Relaxed structures: NiGe

Films of NiGe with (010) faces were cut to different thicknesses. Each has the bulk's composition, and bare surfaces. The in-plane lattice was held at the bulk's, and all atoms relaxed.

The (010) surface of NiGe (Pnma), 3.4 Å film, relaxed in LDA (GPAW):
8
Lattice="5.673 0 0 0 5.2357 0 0 0 14.7144" pbc="T T F"
Ge 2.837 1.309 6.058
Ge 0 3.927 6.058
Ni 1.418 0 7.357
Ni 4.255 0 7.357
Ni 1.418 2.618 7.357
Ni 4.255 2.618 7.357
Ge 0 1.309 8.656
Ge 2.836 3.927 8.656

The (010) surface of NiGe (Pnma), 5.1 Å film, relaxed in LDA (GPAW):
12
Lattice="5.673 0 0 0 5.2357 0 0 0 16.4287" pbc="T T F"
Ge 2.424 0.969 6.548
Ge 0.413 3.587 6.548
Ni 4.576 0.067 6.652
Ni 3.933 2.685 6.652
Ge 5.21 1.62 8.214
Ni 1.738 2.574 8.214
Ge 3.299 4.238 8.214
Ni 1.099 5.192 8.214
Ni 4.576 0.067 9.777
Ni 3.933 2.685 9.777
Ge 2.424 0.969 9.881
Ge 0.413 3.587 9.881

The (010) surface of NiGe (Pnma), 6.9 Å film, relaxed in LDA (GPAW):
16
Lattice="5.673 0 0 0 5.2357 0 0 0 18.1431" pbc="T T F"
Ge 2.43 0.92 6.481
Ge 0.406 3.538 6.481
Ni 4.579 0.046 6.68
Ni 3.93 2.664 6.68
Ni 1.739 2.562 8.135
Ni 1.098 5.18 8.135
Ge 5.177 1.6 8.272
Ge 3.333 4.218 8.272
Ge 2.34 1.018 9.871
Ge 0.496 3.636 9.871
Ni 4.575 0.056 10.008
Ni 3.934 2.674 10.008
Ni 1.743 2.572 11.463
Ni 1.094 5.189 11.463
Ge 5.267 1.697 11.662
Ge 3.243 4.315 11.662
